Tetragonal Sr2BiNbO6 from first principles

The starting structure is that of SrTiO3 (Pm-3m), with Ti replaced by equal parts of Bi and Nb in one ordered arrangement.

How was it computed?
The geometry is from PBEsol (VASP, 520 eV cutoff) under symmetry constraints. Values from the machine-learned potential MACE-MPA-0 follow a separate relaxation.

Computing times, on virtual CPUs of a shared server
Method | k-points | One run
PBEsol (VASP) | 7×7×4 | 2.6 min on 1 CPU
r2SCAN+rVV10 (VASP) | 7×7×4 | 3.8 min on 2 CPUs
MACE-MPA-0 | n/a | under 1 s on 1 CPU
One run is the wall time to compute the 10-atom cell from scratch, at fixed geometry with those k-points, plus any analysis of its bands, orbitals and charges, which differs between methods.

A machine-learned potential finds that this structure, once disturbed, distorts and gains at least 170 meV per atom. The density of states is a broadened average over interpolated bands, and can be 20% or more from the value at the Fermi level itself.

What does the calculation predict?
Property | Method and value
Formation energy (eV/atom) | PBEsol gives −2.357, MACE-MPA-0 gives −2.406
Volume per atom (Å³) | PBEsol gives 15.05, MACE-MPA-0 gives 15.56
Density of states at E_F (states/eV per atom) | PBEsol gives 0.14

It has no band gap in PBEsol, and the states at the Fermi level are mainly O p and Nb d.

What is known of its stability?
At 0 K, MACE-MPA-0 finds it unstable, with imaginary vibration at the zone centre (down to 175i cm⁻¹).

Where are the atoms?
Tetragonal, P4/mmm (No. 123), with a = 4.229 Å, c = 8.413 Å
O 2f (0, 1/2, 0), 2h (1/2, 1/2, 0.227), 2e (0, 1/2, 1/2)
Sr 2g (0, 0, 0.247)
Nb 1c (1/2, 1/2, 0)
Bi 1d (1/2, 1/2, 1/2)